Relaxed structures: TlBPAs

Biaxial strain was applied to TlBPAs in the (11-20) plane. Positive strain is tensile. The atoms and the rest of the lattice relaxed, so that the only stress is the imposed one.

TlBPAs (R3m), -1% biaxial strain in the (11-20) plane, relaxed in PBEsol:
{"group": "Cm", "cell": {"a": 6.423, "b": 3.783, "c": 6.772, "beta": 108.43}, "sites": [["As", "2a", 0.1395, 0, 0.4176], ["B", "2a", 0.0043, 0.5, 0.5139], ["P", "2a", 0.1019, 0.5, 0.8108], ["Tl", "2a", 0.0044, 0, 0.0077]]}

TlBPAs (R3m), -2% biaxial strain in the (11-20) plane, relaxed in PBEsol:
{"group": "Cm", "cell": {"a": 6.358, "b": 3.821, "c": 6.704, "beta": 108.43}, "sites": [["As", "2a", 0.1403, 0, 0.418], ["B", "2a", 0.0044, 0.5, 0.5128], ["P", "2a", 0.0999, 0.5, 0.8119], ["Tl", "2a", 0.0054, 0, 0.0074]]}

TlBPAs (R3m), -3% biaxial strain in the (11-20) plane, relaxed in PBEsol:
{"group": "Cm", "cell": {"a": 6.293, "b": 3.861, "c": 6.636, "beta": 108.43}, "sites": [["As", "2a", 0.1395, 0, 0.4185], ["B", "2a", 0.0036, 0.5, 0.5117], ["P", "2a", 0.0991, 0.5, 0.8129], ["Tl", "2a", 0.0079, 0, 0.0069]]}

TlBPAs (R3m), -3% biaxial strain in the (11-20) plane, other dimensions held, relaxed in PBEsol:
{"group": "Cm", "cell": {"a": 6.293, "b": 3.746, "c": 6.636, "beta": 108.43}, "sites": [["As", "2a", 0.1397, 0, 0.4182], ["B", "2a", 0.004, 0.5, 0.511], ["P", "2a", 0.1006, 0.5, 0.8111], ["Tl", "2a", 0.0057, 0, 0.0096]]}
